Computed properties of CaCoFeGe2 (I-4m2)

CaCoFeGe2 was derived from CaIrFeGe2 (I-4m2) by replacing Ir by Co.

VASP relaxed the cell in PBEsol, with PBE PAW potentials (Ca_sv, Fe, Co, Ge_d), a 500 eV cutoff, Gaussian smearing of 0.1 eV. A copy was also relaxed with the machine-learned potential PET-OMat-S and r2SCAN (VASP).

Computing times, on virtual CPUs of a shared Intel Xeon server
Method | k-points | One run
PBEsol (VASP) | 10×10×10 | not given
r2SCAN (VASP) | 10×10×10 | not given
PET-OMat-S | n/a | under 1 s on 1 CPU
PBEsol+DMFT (w2dynamics) | 12×12×12 | 7.9 min on 8 CPUs
One run is the wall time to compute the 5-atom cell from scratch, at fixed geometry with those k-points, plus any analysis of its bands, orbitals and charges, which differs between methods. DMFT's k-points and times are for primitive cells, which can have fewer atoms, and one run covers its bands and all the iterations of its loop.

The density of states is a broadened average over interpolated bands, and can be 20% or more from the value at the Fermi level itself. The spins were started parallel, and another order may lie lower.

The crystal is tetragonal, I-4m2 (No. 119), with a = 3.966 Å, c = 10.055 Å. Its sites are Ca 2a (0, 0, 0); Fe 2d (1/2, 0, 1/4); Ge 4e (0, 0, 0.3665); Co 2c (0, 1/2, 1/4).

Property | Method and value
Formation energy (eV/atom) | PBEsol gives −0.448, PET-OMat-S gives −0.393
Spin moment per atom (μB) | PBEsol gives 0.05, r2SCAN gives 0.76
Volume per atom (Å³) | PBEsol gives 15.82, PET-OMat-S gives 16.61
Bulk modulus (GPa) | PET-OMat-S gives 90
Density of states at E_F (states/eV per atom) | PBEsol gives 0.68, r2SCAN gives 0.49

It has no band gap in PBEsol, and the states at the Fermi level are mainly Fe d and Co d. Dynamical mean-field theory (PBEsol+DMFT in w2dynamics; U = 7.3 eV and J = 0.88 eV on Co d; U = 6.6 eV and J = 0.82 eV on Fe d) describes the paramagnet at 600 K. Such results depend on U and J. The paramagnet is a Fermi liquid. It has a mass enhancement of 1.5 and no large unscreened d moment.

At 0 K, PET-OMat-S finds no imaginary vibration in a supercell of 40 atoms.